Mg2HgZnO4 (P4/mmm)

Mg2HgZnO4 was modelled from Mg2CdZnO4 (P4/mmm; itself made from Mg3ZnO4 by substitution) by replacing Cd by Hg.

We optimised the atoms and lattice with plane-wave r2SCAN in VASP, keeping the symmetry. For comparison we relaxed it with the machine-learned potential MACE-MPA-0.

Computing times, on virtual CPUs of a shared Intel Xeon server
Method | k-points | One run
r2SCAN (VASP) | 9×9×9 | not given
r2SCAN (GPAW) | 9×9×9 | 3.6 min on 8 CPUs
r2SCAN+rVV10 (VASP) | 9×9×9 | not given
HSE03 (VASP) | 5×5×5 | not given
MACE-MPA-0 | n/a | under 1 s on 1 CPU
One run is the wall time to compute the 8-atom cell from scratch, at fixed geometry with those k-points, plus any analysis of its bands, orbitals and charges, which differs between methods.

The density of states is a broadened average over interpolated bands, and can be 20% or more from the value at the Fermi level itself.

Tetragonal, P4/mmm (No. 123), with a = 4.480 Å, c = 4.466 Å
O 1b (0, 0, 1/2), 1d (1/2, 1/2, 1/2), 2f (0, 1/2, 0)
Mg 2e (0, 1/2, 1/2)
Zn 1a (0, 0, 0)
Hg 1c (1/2, 1/2, 0)

At 0 K, MACE-MPA-0 finds it unstable, with imaginary vibration at the zone centre (down to 41i cm⁻¹).

Method | Formation energy (eV/atom) | Volume per atom (Å³) | Bulk modulus (GPa) | Density of states at E_F (states/eV per atom)
r2SCAN | −1.741 | 11.21 | n/a | 0.08
MACE-MPA-0 | −1.655 | 11.52 | 136 | n/a

It has no band gap in r2SCAN, and the states at the Fermi level are mainly O p and Hg d.